Relaxed structures: LaZnGa3

In LaZnGa3, every La atom was replaced by Y or Lu. Each began in the structure of LaZnGa3, and the atoms and the lattice relaxed within its symmetry.

LaZnGa3 (I4mm), relaxed in vdW-DF3-opt1 (Quantum ESPRESSO):
{"group": "I4mm", "cell": {"a": 4.341, "c": 10.311}, "sites": [["Ga", "2a", 0, 0, 0.3869], ["Ga", "4b", 0, 0.5, 0.2475], ["La", "2a", 0, 0, 0.9992], ["Zn", "2a", 0, 0, 0.6216]]}

LaZnGa3 (I4mm), relaxed in rVV10 (Quantum ESPRESSO):
{"group": "I4mm", "cell": {"a": 4.443, "c": 10.527}, "sites": [["Ga", "2a", 0, 0, 0.387], ["Ga", "4b", 0, 0.5, 0.2476], ["La", "2a", 0, 0, 0.9991], ["Zn", "2a", 0, 0, 0.6214]]}

LaZnGa3 (I4mm), relaxed in HSE06 (our DFT code):
{"group": "I4mm", "cell": {"a": 4.34, "c": 10.653}, "sites": [["Ga", "2a", 0, 0, 0.3875], ["Ga", "4b", 0, 0.5, 0.2483], ["La", "2a", 0, 0, 0.9997], ["Zn", "2a", 0, 0, 0.6188]]}

LaZnGa3 (I4mm), relaxed in AM05 (SIESTA):
{"group": "I4mm", "cell": {"a": 4.31, "c": 10.452}, "sites": [["Ga", "2a", 0, 0, 0.3877], ["Ga", "4b", 0, 0.5, 0.248], ["La", "2a", 0, 0, 0.9995], ["Zn", "2a", 0, 0, 0.6195]]}

YZnGa3 (I4mm), relaxed in vdW-DF3-opt1 (Quantum ESPRESSO):
{"group": "I4mm", "cell": {"a": 4.173, "c": 10.431}, "sites": [["Ga", "2a", 0, 0, 0.3916], ["Ga", "4b", 0, 0.5, 0.248], ["Y", "2a", 0, 0, 0.9989], ["Zn", "2a", 0, 0, 0.6162]]}

YZnGa3 (I4mm), relaxed in rVV10 (Quantum ESPRESSO):
{"group": "I4mm", "cell": {"a": 4.269, "c": 10.656}, "sites": [["Ga", "2a", 0, 0, 0.3918], ["Ga", "4b", 0, 0.5, 0.2482], ["Y", "2a", 0, 0, 0.9984], ["Zn", "2a", 0, 0, 0.6161]]}

YZnGa3 (I4mm), relaxed in HSE06 (our DFT code):
{"group": "I4mm", "cell": {"a": 4.2, "c": 10.645}, "sites": [["Ga", "2a", 0, 0, 0.3914], ["Ga", "4b", 0, 0.5, 0.2488], ["Y", "2a", 0, 0, 0.9985], ["Zn", "2a", 0, 0, 0.6153]]}

YZnGa3 (I4mm), relaxed in AM05 (SIESTA):
{"group": "I4mm", "cell": {"a": 4.153, "c": 10.528}, "sites": [["Ga", "2a", 0, 0, 0.3917], ["Ga", "4b", 0, 0.5, 0.2484], ["Y", "2a", 0, 0, 0.9992], ["Zn", "2a", 0, 0, 0.6148]]}

LuZnGa3 (I4mm), unstable to distortion according to a learned potential, relaxed in r2SCAN (our DFT code):
{"group": "I4mm", "cell": {"a": 4.128, "c": 10.538}, "sites": [["Ga", "2a", 0, 0, 0.3929], ["Ga", "4b", 0, 0.5, 0.2483], ["Lu", "2a", 0, 0, 0.9987], ["Zn", "2a", 0, 0, 0.6145]]}

LuZnGa3 (I4mm), unstable to distortion according to a learned potential, relaxed in HSE06 (our DFT code):
{"group": "I4mm", "cell": {"a": 4.135, "c": 10.802}, "sites": [["Ga", "2a", 0, 0, 0.3937], ["Ga", "4b", 0, 0.5, 0.2488], ["Lu", "2a", 0, 0, 0.9984], ["Zn", "2a", 0, 0, 0.613]]}

LuZnGa3 (I4mm), unstable to distortion according to a learned potential, relaxed in AM05 (SIESTA):
{"group": "I4mm", "cell": {"a": 4.075, "c": 10.681}, "sites": [["Ga", "2a", 0, 0, 0.3937], ["Ga", "4b", 0, 0.5, 0.2483], ["Lu", "2a", 0, 0, 0.0005], ["Zn", "2a", 0, 0, 0.6119]]}

LuZnGa3 (I4mm), held on the lattice of LaZnGa3, relaxed in PBEsol (our DFT code):
{"group": "I4mm", "cell": {"a": 4.321, "c": 10.35}, "sites": [["Ga", "2a", 0, 0, 0.3901], ["Ga", "4b", 0, 0.5, 0.2481], ["Lu", "2a", 0, 0, 0.9971], ["Zn", "2a", 0, 0, 0.6191]]}

LuZnGa3 (I4mm), held on the lattice of LaZnGa3, relaxed in r2SCAN (our DFT code):
{"group": "I4mm", "cell": {"a": 4.356, "c": 10.456}, "sites": [["Ga", "2a", 0, 0, 0.3914], ["Ga", "4b", 0, 0.5, 0.2488], ["Lu", "2a", 0, 0, 0.9939], ["Zn", "2a", 0, 0, 0.6199]]}

LuZnGa3 (I4mm), held on the lattice of LaZnGa3, relaxed in HSE06 (our DFT code):
{"group": "I4mm", "cell": {"a": 4.34, "c": 10.655}, "sites": [["Ga", "2a", 0, 0, 0.3908], ["Ga", "4b", 0, 0.5, 0.249], ["Lu", "2a", 0, 0, 0.9973], ["Zn", "2a", 0, 0, 0.6167]]}

LuZnGa3 (I4mm), held on the lattice of LaZnGa3, relaxed in AM05 (SIESTA):
{"group": "I4mm", "cell": {"a": 4.31, "c": 10.451}, "sites": [["Ga", "2a", 0, 0, 0.3902], ["Ga", "4b", 0, 0.5, 0.2483], ["Lu", "2a", 0, 0, 0.9988], ["Zn", "2a", 0, 0, 0.6171]]}
